Relaxed structures: Ge2Si5

Films of Ge2Si5 were cut with (001) or (100) faces. Hydrogen caps every broken bond. Indices refer to the conventional cell of the ordered crystal (C2/m). On the cubic axes of the simpler crystal in which Si and Ge aren't told apart, (001) is of the type {331} and (100) is of the type {211}. The in-plane lattice was held at the bulk's, and all atoms relaxed.

Ge2Si5 (C2/m), relaxed in HSE06:
{"group": "C2/m", "cell": {"a": 16.948, "b": 3.896, "c": 9.529, "beta": 112.0}, "sites": [["Ge", "4i", 0.0676, 0, 0.8358], ["Ge", "4i", 0.2135, 0, 0.0218], ["Si", "4i", 0.0041, 0.5, 0.1261], ["Si", "4i", 0.0711, 0, 0.5861], ["Si", "4i", 0.1412, 0.5, 0.5509], ["Si", "4i", 0.145, 0.5, 0.3056], ["Si", "4i", 0.2164, 0, 0.2752]]}

Ge2Si5 (C2/m), relaxed in PBEsol:
{"group": "C2/m", "cell": {"a": 16.917, "b": 3.892, "c": 9.512, "beta": 111.98}, "sites": [["Ge", "4i", 0.0675, 0, 0.8358], ["Ge", "4i", 0.2135, 0, 0.0219], ["Si", "4i", 0.0042, 0.5, 0.1261], ["Si", "4i", 0.0711, 0, 0.5861], ["Si", "4i", 0.141, 0.5, 0.5508], ["Si", "4i", 0.1451, 0.5, 0.3056], ["Si", "4i", 0.2165, 0, 0.2754]]}

The (001) surface of Ge2Si5 (C2/m), 17.6 Å film, hydrogen-capped, relaxed in HSE06:
34
Lattice="3.8958 0 0 -1.9479 8.4742 0 0 0 32.4408" pbc="T T F"
H 0 7.478 6.484
H 0 1.963 7.149
H 1.948 4.332 7.782
Si 0 8.042 7.869
Si 0 0.858 8.155
Si 1.948 4.945 9.146
Si 0 6.249 9.388
Ge 0 1.836 10.344
Si 1.948 3.178 10.699
Ge 0 7.11 11.619
Ge 0 0.029 11.991
Si 1.948 3.946 12.922
Ge 0 5.297 13.257
Si 0 0.884 14.231
Si 1.948 2.2 14.507
Si 0 6.249 15.46
Si 1.948 7.563 15.767
Si 1.948 3.139 16.674
Si 0 4.453 16.981
Si 0 0.028 17.934
Si 1.948 1.345 18.21
Ge 0 5.405 19.184
Si 1.948 6.756 19.519
Ge 1.948 2.199 20.45
Ge 0 3.592 20.822
Si 1.948 7.524 21.742
Ge 1.948 0.392 22.097
Si 0 4.454 23.053
Si 1.948 5.757 23.295
Si 1.948 1.37 24.286
Si 0 2.661 24.572
H 1.948 6.37 24.659
H 1.948 0.265 25.291
H 0 3.224 25.957

The (001) surface of Ge2Si5 (C2/m), 17.6 Å film, hydrogen-capped, relaxed in PBEsol:
34
Lattice="3.8919 0 0 -1.946 8.4586 0 0 0 32.4408" pbc="T T F"
H 0 7.474 6.487
H 0 1.989 7.165
H 1.946 4.314 7.782
Si 0 8.039 7.886
Si 0 0.869 8.174
Si 1.946 4.939 9.156
Si 0 6.242 9.397
Ge 0 1.838 10.36
Si 1.946 3.178 10.71
Ge 0 7.098 11.625
Ge 0 0.031 11.999
Si 1.946 3.942 12.929
Ge 0 5.29 13.262
Si 0 0.882 14.235
Si 1.946 2.195 14.508
Si 0 6.239 15.462
Si 1.946 7.548 15.768
Si 1.946 3.134 16.672
Si 0 4.443 16.979
Si 0 0.029 17.932
Si 1.946 1.342 18.205
Ge 0 5.393 19.178
Si 1.946 6.741 19.512
Ge 1.946 2.193 20.442
Ge 0 3.584 20.815
Si 1.946 7.505 21.73
Ge 1.946 0.386 22.081
Si 0 4.441 23.044
Si 1.946 5.744 23.285
Si 1.946 1.355 24.267
Si 0 2.644 24.555
H 1.946 6.369 24.659
H 1.946 0.235 25.275
H 0 3.209 25.953

The (001) surface of Ge2Si5 (C2/m), 17.6 Å film, hydrogen-capped, relaxed in r2SCAN:
34
Lattice="3.8959 0 0 -1.9479 8.4736 0 0 0 32.4408" pbc="T T F"
H 0 7.482 6.491
H 0 1.969 7.159
H 1.948 4.334 7.782
Si 0 8.045 7.876
Si 0 0.863 8.163
Si 1.948 4.943 9.148
Si 0 6.248 9.393
Ge 0 1.836 10.349
Si 1.948 3.176 10.7
Ge 0 7.111 11.621
Ge 0 0.028 11.991
Si 1.948 3.952 12.921
Ge 0 5.301 13.256
Si 0 0.885 14.227
Si 1.948 2.202 14.505
Si 0 6.249 15.459
Si 1.948 7.564 15.765
Si 1.948 3.138 16.676
Si 0 4.453 16.982
Si 0 0.026 17.936
Si 1.948 1.343 18.214
Ge 0 5.401 19.185
Si 1.948 6.75 19.52
Ge 1.948 2.2 20.45
Ge 0 3.59 20.82
Si 1.948 7.526 21.74
Ge 1.948 0.392 22.092
Si 0 4.453 23.048
Si 1.948 5.758 23.293
Si 1.948 1.365 24.278
Si 0 2.657 24.565
H 1.948 6.368 24.659
H 1.948 0.259 25.282
H 0 3.22 25.95

The (100) surface of Ge2Si5 (C2/m), 15.7 Å film, hydrogen-capped, relaxed in HSE06:
36
Lattice="3.8958 0 0 0 9.5291 0 0 0 30.4231" pbc="T T F"
H 1.948 4.591 6.525
H 0.77 8.06 7.128
H 3.126 8.06 7.128
H 0 1.496 7.722
Si 1.948 5.113 7.925
Ge 1.948 7.498 7.897
Si 0 4.367 9.024
Si 0 2.014 9.125
Si 1.948 1.22 10.195
Ge 1.948 8.349 10.184
Si 0 5.182 11.229
Si 0 7.535 11.32
Si 1.948 1.962 12.424
Ge 1.948 4.364 12.353
Si 0 1.182 13.521
Si 0 8.349 13.539
Ge 1.948 5.211 14.64
Si 1.948 7.608 14.663
Si 0 1.934 15.76
Ge 0 4.331 15.783
Si 1.948 1.193 16.884
Si 1.948 8.36 16.902
Si 0 7.58 17.999
Ge 0 5.178 18.07
Si 1.948 2.007 19.103
Si 1.948 4.359 19.194
Ge 0 1.193 20.239
Si 0 8.321 20.228
Si 1.948 7.528 21.298
Si 1.948 5.174 21.399
Ge 0 2.044 22.526
Si 0 4.429 22.498
H 1.948 8.045 22.702
H 1.178 1.482 23.295
H 2.718 1.482 23.295
H 0 4.951 23.898

The (100) surface of Ge2Si5 (C2/m), 15.7 Å film, hydrogen-capped, relaxed in PBEsol:
36
Lattice="3.8919 0 0 0 9.5122 0 0 0 30.4231" pbc="T T F"
H 1.946 4.598 6.523
H 0.744 8.063 7.157
H 3.148 8.063 7.157
H 0 1.484 7.72
Si 1.946 5.117 7.938
Ge 1.946 7.498 7.918
Si 0 4.366 9.031
Si 0 2.014 9.133
Si 1.946 1.225 10.204
Ge 1.946 8.34 10.2
Si 0 5.176 11.234
Si 0 7.524 11.328
Si 1.946 1.964 12.43
Ge 1.946 4.361 12.357
Si 0 1.182 13.521
Si 0 8.335 13.543
Ge 1.946 5.204 14.642
Si 1.946 7.597 14.666
Si 0 1.928 15.757
Ge 0 4.321 15.781
Si 1.946 1.19 16.88
Si 1.946 8.343 16.902
Si 0 7.561 17.993
Ge 0 5.164 18.066
Si 1.946 2.001 19.095
Si 1.946 4.349 19.19
Ge 0 1.185 20.223
Si 0 8.3 20.219
Si 1.946 7.511 21.29
Si 1.946 5.159 21.393
Ge 0 2.027 22.505
Si 0 4.408 22.485
H 1.946 8.041 22.704
H 1.202 1.462 23.266
H 2.69 1.462 23.266
H 0 4.927 23.9

The (100) surface of Ge2Si5 (C2/m), 15.7 Å film, hydrogen-capped, relaxed in r2SCAN:
36
Lattice="3.8959 0 0 0 9.5277 0 0 0 30.4231" pbc="T T F"
H 1.948 4.602 6.527
H 0.768 8.063 7.147
H 3.128 8.063 7.147
H 0 1.496 7.715
Si 1.948 5.119 7.93
Ge 1.948 7.5 7.909
Si 0 4.367 9.026
Si 0 2.012 9.119
Si 1.948 1.219 10.192
Ge 1.948 8.349 10.189
Si 0 5.181 11.233
Si 0 7.534 11.32
Si 1.948 1.964 12.421
Ge 1.948 4.364 12.356
Si 0 1.184 13.52
Si 0 8.347 13.54
Ge 1.948 5.208 14.641
Si 1.948 7.603 14.664
Si 0 1.937 15.759
Ge 0 4.332 15.782
Si 1.948 1.193 16.884
Si 1.948 8.357 16.903
Si 0 7.577 18.002
Ge 0 5.176 18.067
Si 1.948 2.006 19.103
Si 1.948 4.36 19.19
Ge 0 1.192 20.234
Si 0 8.321 20.232
Si 1.948 7.529 21.305
Si 1.948 5.173 21.397
Ge 0 2.04 22.514
Si 0 4.422 22.493
H 1.948 8.045 22.709
H 1.18 1.478 23.276
H 2.716 1.478 23.276
H 0 4.938 23.896
